Relaxed structures: Ca2MgPt4Al3

In Ca2MgPt4Al3, every Pt atom was replaced by Ni, Pd or Ag. Each began in the structure of Ca2MgPt4Al3, and the atoms and the lattice relaxed within its symmetry.

Ca2MgPt4Al3 (P-4m2), relaxed in PBEsol (VASP):
{"group": "P-4m2", "cell": {"a": 4.138, "c": 10.867}, "sites": [["Al", "1b", 0.5, 0.5, 0], ["Al", "2g", 0, 0.5, 0.6285], ["Ca", "2g", 0, 0.5, 0.2532], ["Mg", "1a", 0, 0, 0], ["Pt", "1c", 0.5, 0.5, 0.5], ["Pt", "1d", 0, 0, 0.5], ["Pt", "2g", 0, 0.5, 0.8558]]}

Ca2MgNi4Al3 (P-4m2), relaxed in PBEsol (VASP):
{"group": "P-4m2", "cell": {"a": 4.18, "c": 9.724}, "sites": [["Al", "1b", 0.5, 0.5, 0], ["Al", "2g", 0, 0.5, 0.6143], ["Ca", "2g", 0, 0.5, 0.2643], ["Mg", "1a", 0, 0, 0], ["Ni", "1c", 0.5, 0.5, 0.5], ["Ni", "1d", 0, 0, 0.5], ["Ni", "2g", 0, 0.5, 0.8592]]}

Ca2MgPd4Al3 (P-4m2), relaxed in PBEsol (VASP):
{"group": "P-4m2", "cell": {"a": 4.331, "c": 10.162}, "sites": [["Al", "1b", 0.5, 0.5, 0], ["Al", "2g", 0, 0.5, 0.6196], ["Ca", "2g", 0, 0.5, 0.2603], ["Mg", "1a", 0, 0, 0], ["Pd", "1c", 0.5, 0.5, 0.5], ["Pd", "1d", 0, 0, 0.5], ["Pd", "2g", 0, 0.5, 0.8606]]}

Ca2MgAg4Al3 (P-4m2), relaxed in r2SCAN (VASP) (doubtful):
{"group": "P-4m2", "cell": {"a": 4.389, "c": 11.074}, "sites": [["Ag", "1c", 0.5, 0.5, 0.5], ["Ag", "1d", 0, 0, 0.5], ["Ag", "2g", 0, 0.5, 0.8569], ["Al", "1b", 0.5, 0.5, 0], ["Al", "2g", 0, 0.5, 0.6267], ["Ca", "2g", 0, 0.5, 0.2596], ["Mg", "1a", 0, 0, 0]]}

Ca2MgNi4Al3 (P-4m2), held on the lattice of Ca2MgPt4Al3, relaxed in r2SCAN (VASP):
{"group": "P-4m2", "cell": {"a": 4.198, "c": 10.727}, "sites": [["Al", "1b", 0.5, 0.5, 0], ["Al", "2g", 0, 0.5, 0.6117], ["Ca", "2g", 0, 0.5, 0.2615], ["Mg", "1a", 0, 0, 0], ["Ni", "1c", 0.5, 0.5, 0.5], ["Ni", "1d", 0, 0, 0.5], ["Ni", "2g", 0, 0.5, 0.8544]]}

Ca2MgNi4Al3 (P-4m2), held on the lattice of Ca2MgPt4Al3, relaxed in PBEsol (VASP):
{"group": "P-4m2", "cell": {"a": 4.138, "c": 10.865}, "sites": [["Al", "1b", 0.5, 0.5, 0], ["Al", "2g", 0, 0.5, 0.615], ["Ca", "2g", 0, 0.5, 0.2597], ["Mg", "1a", 0, 0, 0], ["Ni", "1c", 0.5, 0.5, 0.5], ["Ni", "1d", 0, 0, 0.5], ["Ni", "2g", 0, 0.5, 0.8528]]}
